Relaxed structures: YOBr

In YOBr, every Y atom was replaced by La or Bi. Each began in the structure of YOBr, and the atoms and the lattice relaxed within its symmetry.

YOBr (P4/nmm), relaxed in vdW-DF-cx (SIESTA) (doubtful: it relaxed to a cell whose proportions differ from the given one's by over 8%):
{"group": "P4/nmm", "origin": 2, "cell": {"a": 3.836, "c": 7.904}, "sites": [["Br", "2c", 0.25, 0.25, 0.3449], ["O", "2a", 0.25, 0.75, 0], ["Y", "2c", 0.25, 0.25, 0.857]]}

LaOBr (P4/nmm), relaxed in HSE06+D3 (VASP):
{"group": "P4/nmm", "origin": 2, "cell": {"a": 4.117, "c": 7.555}, "sites": [["Br", "2c", 0.25, 0.25, 0.3598], ["La", "2c", 0.25, 0.25, 0.842], ["O", "2a", 0.25, 0.75, 0]]}

LaOBr (P4/nmm), relaxed in rev-vdW-DF2 (VASP):
{"group": "P4/nmm", "origin": 2, "cell": {"a": 4.143, "c": 7.403}, "sites": [["Br", "2c", 0.25, 0.25, 0.3637], ["La", "2c", 0.25, 0.25, 0.838], ["O", "2a", 0.25, 0.75, 0]]}

LaOBr (P4/nmm), relaxed in r2SCAN+D3(BJ) (VASP):
{"group": "P4/nmm", "origin": 2, "cell": {"a": 4.14, "c": 7.423}, "sites": [["Br", "2c", 0.25, 0.25, 0.3624], ["La", "2c", 0.25, 0.25, 0.839], ["O", "2a", 0.25, 0.75, 0]]}

LaOBr (P4/nmm), relaxed in vdW-DF-cx (SIESTA):
{"group": "P4/nmm", "origin": 2, "cell": {"a": 4.14, "c": 7.265}, "sites": [["Br", "2c", 0.25, 0.25, 0.3662], ["La", "2c", 0.25, 0.25, 0.8353], ["O", "2a", 0.25, 0.75, 0]]}

BiOBr (P4/nmm), relaxed in vdW-DF-cx (SIESTA) (doubtful: it relaxed to a cell whose proportions differ from the given one's by over 8%):
{"group": "P4/nmm", "origin": 2, "cell": {"a": 3.973, "c": 7.733}, "sites": [["Bi", "2c", 0.25, 0.25, 0.8356], ["Br", "2c", 0.25, 0.25, 0.3549], ["O", "2a", 0.25, 0.75, 0]]}

LaOBr (P4/nmm), held on the lattice of YOBr, relaxed in HSE06+D3 (VASP):
{"group": "P4/nmm", "origin": 2, "cell": {"a": 3.819, "c": 8.537}, "sites": [["Br", "2c", 0.25, 0.25, 0.3494], ["La", "2c", 0.25, 0.25, 0.8469], ["O", "2a", 0.25, 0.75, 0]]}

LaOBr (P4/nmm), held on the lattice of YOBr, relaxed in rev-vdW-DF2 (VASP):
{"group": "P4/nmm", "origin": 2, "cell": {"a": 3.836, "c": 8.236}, "sites": [["Br", "2c", 0.25, 0.25, 0.3586], ["La", "2c", 0.25, 0.25, 0.8404], ["O", "2a", 0.25, 0.75, 0]]}

LaOBr (P4/nmm), held on the lattice of YOBr, relaxed in r2SCAN+D3(BJ) (VASP):
{"group": "P4/nmm", "origin": 2, "cell": {"a": 3.833, "c": 8.223}, "sites": [["Br", "2c", 0.25, 0.25, 0.358], ["La", "2c", 0.25, 0.25, 0.8407], ["O", "2a", 0.25, 0.75, 0]]}

LaOBr (P4/nmm), held on the lattice of YOBr, relaxed in vdW-DF-cx (SIESTA) (doubtful: it relaxed to a cell whose proportions differ from the given one's by over 8%):
{"group": "P4/nmm", "origin": 2, "cell": {"a": 3.836, "c": 7.9}, "sites": [["Br", "2c", 0.25, 0.25, 0.3673], ["La", "2c", 0.25, 0.25, 0.8342], ["O", "2a", 0.25, 0.75, 0]]}
